Relaxed structures: ZrSiC2

One point defect at a time was put into ZrSiC2: C vacancy (3-fold site); Zr-on-Si antisite; O interstitial. The perfect cell has 28 atoms. Its lattice was held, and the atoms relaxed.

A neutral O interstitial in ZrSiC2 (R3m), 28-atom cell, relaxed in PBEsol (GPAW):
29
Lattice="-3.286 3.7944 5.6197 -1.643 -4.743 5.6197 4.929 0.9486 5.6197" pbc="T T T"
Si -0.103 -1.788 3.54
Si -1.672 0.984 3.529
Si 1.629 0.837 3.553
C -0.016 -1.923 5.433
C -1.642 0.975 5.413
C 1.645 0.859 5.461
Zr -1.641 2.851 6.302
Zr -1.638 -2.897 6.369
Zr 3.293 -0.087 6.379
Zr -0.028 -0.032 6.361
O -2.528 -0.458 8.189
C -3.767 0.247 8.451
C -1.582 -2.98 8.606
C 1.523 -2.884 8.584
C 0.134 -0.071 8.58
C 3.247 0.081 8.614
C -1.662 2.764 8.551
C 1.612 2.87 8.557
Si -0.006 1.841 9.116
Si -1.303 -1.177 9.178
Si 1.687 -0.985 9.152
C -1.604 -0.978 10.987
C 1.665 -1.043 11.04
C -0.043 1.861 10.985
Zr -1.631 0.916 11.943
Zr 1.64 0.904 11.855
Zr 0.008 -1.963 11.956
Si -0.195 0.002 14.768
C -0.039 -0.045 16.659
